Computed properties of TiTeH2 (R-3m)

TiTeH2 was modelled from HfSeH2 (R-3m) by replacing Se by Te, then replacing Hf by Ti.

How was it computed?
We optimised the atoms and lattice with plane-wave r2SCAN+rVV10 in our DFT code, keeping the symmetry. For comparison we relaxed it with rVV10 (our DFT code) and optB88-vdW (VASP).

Computing times, on virtual CPUs of a shared AMD EPYC server
Method | k-points | One run
r2SCAN+rVV10 (our DFT code) | 12×12×12 | 63 s on 1 CPU
rVV10 (our DFT code) | 12×12×12 | 39 s on 1 CPU
optB88-vdW (VASP) | 12×12×12 | not given
TM (VASP) | 12×12×12 | not given
rSCAN (VASP) | 12×12×12 | not given
HSE06 (our DFT code) | 7×7×7 | 26 s on 4 CPUs
PBEsol+DMFT (w2dynamics) | 12×12×12 | not given
One run is the wall time to compute the 8-atom cell from scratch, at fixed geometry with those k-points, plus any analysis of its bands, orbitals and charges, which differs between methods. DMFT's k-points and times are for primitive cells, which can have fewer atoms, and one run covers its bands and all the iterations of its loop.

The density of states is a broadened average over interpolated bands, and can be 20% or more from the value at the Fermi level itself.

Where are the atoms?
The crystal is trigonal, R-3m (No. 166, hexagonal axes), with a = 3.382 Å, c = 31.359 Å. Its sites are H 6c (0, 0, 0.1845), 6c (0, 0, 0.4601); Te 6c (0, 0, 0.2731); Ti 6c (0, 0, 0.1225).

What does the calculation predict?
Property | r2SCAN+rVV10 | rVV10 | optB88-vdW
Formation energy (eV/atom) | −0.480 | −0.372 | −0.417
Volume per atom (Å³) | 12.94 | 13.32 | 13.13
Bulk modulus (GPa) | n/a | 51 | n/a
Density of states at E_F (states/eV per atom) | 0.18 | 0.21 | 0.20
Shear modulus (GPa) | n/a | 20 | n/a
Highest phonon at Γ (cm⁻¹) | 1273 | 1223 | n/a

It has no band gap in r2SCAN+rVV10, and the states at the Fermi level are mainly Ti d. Dynamical mean-field theory (PBEsol+DMFT in w2dynamics; U = 3.7 eV and J = 0.57 eV on Ti d; a static U of 2 eV on Te p) describes the paramagnet at 600 K. Such results depend on U and J, and some true Mott insulators stay metals. The paramagnet is a Fermi liquid. It has a mass enhancement of 1.1 and no large unscreened d moment.

What is known of its stability?
At 0 K, r2SCAN+rVV10 finds no imaginary vibration at the zone centre.